Relaxed structures: K2NiF4

In K2NiF4, every Ni atom was replaced by Mn or Co. Each began in the structure of K2NiF4, and the atoms and the lattice relaxed within its symmetry.

K2NiF4 (I4/mmm), spin-polarized, relaxed in PBEsol (GPAW):
{"group": "I4/mmm", "cell": {"a": 4.004, "c": 12.94}, "sites": [["F", "4c", 0, 0.5, 0], ["F", "4e", 0, 0, 0.1542], ["K", "4e", 0, 0, 0.3555], ["Ni", "2a", 0, 0, 0]]}

K2MnF4 (I4/mmm), spin-polarized, relaxed in PBEsol (GPAW):
{"group": "I4/mmm", "cell": {"a": 4.189, "c": 13.102}, "sites": [["F", "4c", 0, 0.5, 0], ["F", "4e", 0, 0, 0.1603], ["K", "4e", 0, 0, 0.3552], ["Mn", "2a", 0, 0, 0]]}

K2MnF4 (I4/mmm), spin-polarized, relaxed in LDA (CP2K):
{"group": "I4/mmm", "cell": {"a": 4.081, "c": 12.863}, "sites": [["F", "4c", 0, 0.5, 0], ["F", "4e", 0, 0, 0.1605], ["K", "4e", 0, 0, 0.355], ["Mn", "2a", 0, 0, 0]]}

K2CoF4 (I4/mmm), spin-polarized, relaxed in PBEsol (GPAW):
{"group": "I4/mmm", "cell": {"a": 4.019, "c": 13.044}, "sites": [["Co", "2a", 0, 0, 0], ["F", "4c", 0, 0.5, 0], ["F", "4e", 0, 0, 0.1559], ["K", "4e", 0, 0, 0.355]]}
